Trigonal CoNiPI from first principles

CoNiPI was modelled from CoNiPBr (P3m1; itself made from CoO by substitution) by replacing Br by I.

We optimised the atoms and lattice with plane-wave PBE in VASP, keeping the symmetry. We then ran r2SCAN (GPAW) on the result. For comparison we relaxed it with the machine-learned potential PET-OMat-S.

Computing times, on virtual CPUs of a shared server
Method | k-points | One run
PBE (VASP) | 12×12×5 | not given
r2SCAN (GPAW) | 12×12×5 | 4.4 min on 4 CPUs
PET-OMat-S | n/a | under 1 s on 1 CPU
One run is the wall time to compute the 4-atom cell from scratch, at fixed geometry with those k-points, plus any analysis of its bands, orbitals and charges, which differs between methods.

An atom moved by 1.2 Å as the cell relaxed, so its bonds may not be those that it was built with. A machine-learned potential finds that this structure, once disturbed, distorts and gains at least 24 meV per atom. The density of states is a broadened average over interpolated bands, and can be 20% or more from the value at the Fermi level itself. The orbitals' densities at the program's own Fermi level add up to more than the PBE density of states. Two such values in three are over 10% too low, and some by half. The properties listed below are for a state with no moment on Co or Ni. The formation energy's elemental references include the I2 molecule and orthorhombic P. The Fermi velocity is from interpolated bands, which at times puts it 10 to 20% too low.

data_CoNiPI
_symmetry_space_group_name_H-M 'P3m1'
_symmetry_Int_Tables_number 156
_cell_length_a 3.713
_cell_length_b 3.713
_cell_length_c 7.035
_cell_angle_alpha 90
_cell_angle_beta 90
_cell_angle_gamma 120
loop_
_atom_site_label
_atom_site_fract_x
_atom_site_fract_y
_atom_site_fract_z
P1 0.3333 0.6667 0.4022
Co1 0.3333 0.6667 0.0993
Ni1 0.6667 0.3333 0.3247
I1 0.6667 0.3333 0.9239

Property | Method and value
Formation energy (eV/atom) | PBE gives 0.008, PET-OMat-S gives 0.008
Volume per atom (Å³) | PBE gives 20.99, PET-OMat-S gives 20.21
Density of states at E_F (states/eV per atom) | PBE gives 0.66, r2SCAN gives 0.57
Mean Fermi velocity (10⁵ m/s) | PBE gives 2.8, r2SCAN gives 3.2

It has no band gap in PBE. Local-orbital revPBE in the program SIESTA disagrees on the volume per atom, giving 24.44 Å³.

At 0 K, PET-OMat-S finds almost no stiffness against one strain.